SnGe9Si2 (P-4m2)

The starting structure is that of Ge (Fd-3m), with 1/6 of the Ge replaced by Si and 1/12 of the Ge replaced by Sn in one ordered arrangement.

Method
r2SCAN: meta-GGA DFT (VASP), gave the structure
HSE06: hybrid DFT (VASP), at the r2SCAN geometry
PBEsol: plane-wave DFT (VASP), relaxed for itself
PET-OMAD-S: machine-learned potential, relaxed for itself

Computing times, on virtual CPUs of a shared Intel Xeon server
Method | k-points | One run
r2SCAN (VASP) | 7×7×2 | not given
r2SCAN (GPAW) | 7×7×2 | 8.1 min on 6 CPUs
PBEsol (VASP) | 7×7×2 | not given
HSE06 (VASP) | 8×8×2 | not given
HSE12s (VASP) | 4×4×1 | not given
PET-OMAD-S | n/a | under 1 s on 1 CPU
One run is the wall time to compute the 12-atom cell from scratch, at fixed geometry with those k-points, plus any analysis of its bands, orbitals and charges, which differs between methods. HSE06 (VASP) takes its exact exchange from every second k-point along each axis.

Structure
The crystal is tetragonal, P-4m2 (No. 115), with a = 4.033 Å, c = 17.140 Å. Its sites are Si 2g (0, 1/2, 0.4208); Ge 2g (0, 1/2, 0.0949), 2e (0, 0, 0.1769), 2g (1/2, 0, 0.2593), 2f (1/2, 1/2, 0.3420), 1d (0, 0, 1/2); Sn 1b (1/2, 1/2, 0). Si has 4 Ge at 2.43 Å; Sn has 4 Ge at 2.59 Å.

Properties
Property | Method and value
Band gap (eV) | r2SCAN gives 0.32, HSE06 gives 0.71, PBEsol gives 0.03
Formation energy (eV/atom) | r2SCAN gives 0.036, PBEsol gives 0.033, PET-OMAD-S gives 0.027
Volume per atom (Å³) | r2SCAN gives 23.23, PBEsol gives 23.15, PET-OMAD-S gives 23.12
Bulk modulus (GPa) | PET-OMAD-S gives 65
Harmonic-mean hole mass (m_e) | r2SCAN gives 0.07

In r2SCAN the gap is direct; the valence edge is mainly Ge p; the conduction edge is mainly Ge s and Si p.

Stability
At 0 K, PET-OMAD-S finds no imaginary vibration in a supercell of 48 atoms. In r2SCAN it is unstable against its elements.